Relaxed structures: Ti3CrCN3

A uniaxial stress strained Ti3CrCN3 along [001]. Positive strain is tensile. Indices refer to the conventional cell of the ordered crystal (Cm). The atoms and the rest of the lattice relaxed, so that the only stress is the imposed one.

Ti3CrCN3 (Cm), spin-polarized, relaxed in r2SCAN:
{"group": "Cm", "cell": {"a": 9.909, "b": 3.003, "c": 5.169, "beta": 100.28}, "sites": [["C", "2a", 0.3749, 0, 0.1255], ["Cr", "2a", 0.4981, 0, 0.4941], ["N", "2a", 0.1224, 0, 0.3783], ["N", "2a", 0.1258, 0.5, 0.8717], ["N", "2a", 0.3769, 0.5, 0.6227], ["Ti", "2a", 0.2469, 0, 0.7532], ["Ti", "2a", 0.2558, 0.5, 0.2547], ["Ti", "2a", 0.4992, 0.5, 0.9998]]}

Ti3CrCN3 (Cm), -1% uniaxial strain along [001], spin-polarized, relaxed in r2SCAN:
{"group": "Cm", "cell": {"a": 9.926, "b": 3.009, "c": 5.117, "beta": 100.07}, "sites": [["C", "2a", 0.3749, 0, 0.1255], ["Cr", "2a", 0.4981, 0, 0.4942], ["N", "2a", 0.1222, 0, 0.3784], ["N", "2a", 0.1259, 0.5, 0.8719], ["N", "2a", 0.377, 0.5, 0.6227], ["Ti", "2a", 0.2473, 0, 0.7534], ["Ti", "2a", 0.2555, 0.5, 0.2541], ["Ti", "2a", 0.4991, 0.5, 0.9998]]}

Ti3CrCN3 (Cm), -1% uniaxial strain along [001], spin-polarized, relaxed in PBEsol:
{"group": "Cm", "cell": {"a": 9.79, "b": 2.987, "c": 5.064, "beta": 99.8}, "sites": [["C", "2a", 0.3754, 0, 0.1267], ["Cr", "2a", 0.4954, 0, 0.4903], ["N", "2a", 0.1218, 0, 0.3796], ["N", "2a", 0.1256, 0.5, 0.8708], ["N", "2a", 0.3777, 0.5, 0.6224], ["Ti", "2a", 0.0003, 0, 0.9998], ["Ti", "2a", 0.2494, 0, 0.7536], ["Ti", "2a", 0.2544, 0.5, 0.2567]]}

Ti3CrCN3 (Cm), -2% uniaxial strain along [001], spin-polarized, relaxed in r2SCAN:
{"group": "Cm", "cell": {"a": 9.943, "b": 3.015, "c": 5.065, "beta": 99.83}, "sites": [["C", "2a", 0.375, 0, 0.1256], ["Cr", "2a", 0.4982, 0, 0.4944], ["N", "2a", 0.1221, 0, 0.3784], ["N", "2a", 0.126, 0.5, 0.872], ["N", "2a", 0.377, 0.5, 0.6226], ["Ti", "2a", 0.2476, 0, 0.7535], ["Ti", "2a", 0.2552, 0.5, 0.2537], ["Ti", "2a", 0.499, 0.5, 0.9996]]}

Ti3CrCN3 (Cm), -2% uniaxial strain along [001], spin-polarized, relaxed in PBEsol:
{"group": "Cm", "cell": {"a": 9.807, "b": 2.994, "c": 5.013, "beta": 99.52}, "sites": [["C", "2a", 0.3754, 0, 0.127], ["Cr", "2a", 0.4954, 0, 0.4908], ["N", "2a", 0.1216, 0, 0.3797], ["N", "2a", 0.1258, 0.5, 0.8709], ["N", "2a", 0.3777, 0.5, 0.6222], ["Ti", "2a", 0.0002, 0, 0.9994], ["Ti", "2a", 0.2499, 0, 0.7538], ["Ti", "2a", 0.2539, 0.5, 0.2562]]}

Ti3CrCN3 (Cm), -3% uniaxial strain along [001], spin-polarized, relaxed in r2SCAN:
{"group": "Cm", "cell": {"a": 9.959, "b": 3.022, "c": 5.014, "beta": 99.58}, "sites": [["C", "2a", 0.375, 0, 0.1258], ["Cr", "2a", 0.4982, 0, 0.4948], ["N", "2a", 0.1219, 0, 0.3784], ["N", "2a", 0.1261, 0.5, 0.8721], ["N", "2a", 0.377, 0.5, 0.6226], ["Ti", "2a", 0.248, 0, 0.7535], ["Ti", "2a", 0.2548, 0.5, 0.2533], ["Ti", "2a", 0.4989, 0.5, 0.9994]]}

Ti3CrCN3 (Cm), -3% uniaxial strain along [001], spin-polarized, relaxed in PBEsol:
{"group": "Cm", "cell": {"a": 9.824, "b": 3.001, "c": 4.962, "beta": 99.22}, "sites": [["C", "2a", 0.3755, 0, 0.1272], ["Cr", "2a", 0.4954, 0, 0.4914], ["N", "2a", 0.1214, 0, 0.3799], ["N", "2a", 0.126, 0.5, 0.8709], ["N", "2a", 0.3777, 0.5, 0.6221], ["Ti", "2a", 0.0001, 0, 0.9991], ["Ti", "2a", 0.2504, 0, 0.7538], ["Ti", "2a", 0.2535, 0.5, 0.2557]]}

Ti3CrCN3 (Cm), -3% uniaxial strain along [001], other dimensions held, spin-polarized, relaxed in r2SCAN:
{"group": "Cm", "cell": {"a": 9.902, "b": 3.003, "c": 5.014, "beta": 99.99}, "sites": [["C", "2a", 0.3751, 0, 0.1258], ["Cr", "2a", 0.4981, 0, 0.4951], ["N", "2a", 0.1221, 0, 0.3784], ["N", "2a", 0.126, 0.5, 0.872], ["N", "2a", 0.3771, 0.5, 0.6227], ["Ti", "2a", 0.2479, 0, 0.7532], ["Ti", "2a", 0.2548, 0.5, 0.2531], ["Ti", "2a", 0.499, 0.5, 0.9997]]}

Ti3CrCN3 (Cm), -3% uniaxial strain along [001], other dimensions held, spin-polarized, relaxed in PBEsol:
{"group": "Cm", "cell": {"a": 9.764, "b": 2.981, "c": 4.962, "beta": 99.76}, "sites": [["C", "2a", 0.3756, 0, 0.1273], ["Cr", "2a", 0.4957, 0, 0.492], ["N", "2a", 0.1216, 0, 0.3798], ["N", "2a", 0.1257, 0.5, 0.8708], ["N", "2a", 0.3777, 0.5, 0.6222], ["Ti", "2a", 0.0001, 0, 0.9994], ["Ti", "2a", 0.2501, 0, 0.7533], ["Ti", "2a", 0.2536, 0.5, 0.2553]]}
